Relaxed structures: Ba2CuO2F2

Hydrostatic pressure was applied to Ba2CuO2F2. The atoms and the lattice relaxed at each pressure.

Ba2CuO2F2 (I4/mmm), relaxed in PBEsol (VASP):
{"group": "I4/mmm", "cell": {"a": 3.884, "c": 14.474}, "sites": [["Ba", "4e", 0, 0, 0.3714], ["Cu", "2a", 0, 0, 0], ["F", "4e", 0, 0, 0.185], ["O", "4c", 0, 0.5, 0]]}

Ba2CuO2F2 (I4/mmm), at 2 GPa, relaxed in r2SCAN (VASP):
{"group": "I4/mmm", "cell": {"a": 3.89, "c": 14.469}, "sites": [["Ba", "4e", 0, 0, 0.3709], ["Cu", "2a", 0, 0, 0], ["F", "4e", 0, 0, 0.1847], ["O", "4c", 0, 0.5, 0]]}

Ba2CuO2F2 (I4/mmm), at 2 GPa, relaxed in PBEsol (VASP):
{"group": "I4/mmm", "cell": {"a": 3.861, "c": 14.339}, "sites": [["Ba", "4e", 0, 0, 0.3709], ["Cu", "2a", 0, 0, 0], ["F", "4e", 0, 0, 0.1849], ["O", "4c", 0, 0.5, 0]]}

Ba2CuO2F2 (I4/mmm), at 4 GPa, relaxed in r2SCAN (VASP):
{"group": "I4/mmm", "cell": {"a": 3.868, "c": 14.346}, "sites": [["Ba", "4e", 0, 0, 0.3705], ["Cu", "2a", 0, 0, 0], ["F", "4e", 0, 0, 0.1845], ["O", "4c", 0, 0.5, 0]]}

Ba2CuO2F2 (I4/mmm), at 4 GPa, relaxed in PBEsol (VASP):
{"group": "I4/mmm", "cell": {"a": 3.839, "c": 14.218}, "sites": [["Ba", "4e", 0, 0, 0.3704], ["Cu", "2a", 0, 0, 0], ["F", "4e", 0, 0, 0.1847], ["O", "4c", 0, 0.5, 0]]}

Ba2CuO2F2 (I4/mmm), at 8 GPa, relaxed in r2SCAN (VASP):
{"group": "I4/mmm", "cell": {"a": 3.83, "c": 14.135}, "sites": [["Ba", "4e", 0, 0, 0.3697], ["Cu", "2a", 0, 0, 0], ["F", "4e", 0, 0, 0.184], ["O", "4c", 0, 0.5, 0]]}

Ba2CuO2F2 (I4/mmm), at 8 GPa, relaxed in PBEsol (VASP):
{"group": "I4/mmm", "cell": {"a": 3.802, "c": 14.009}, "sites": [["Ba", "4e", 0, 0, 0.3696], ["Cu", "2a", 0, 0, 0], ["F", "4e", 0, 0, 0.1842], ["O", "4c", 0, 0.5, 0]]}
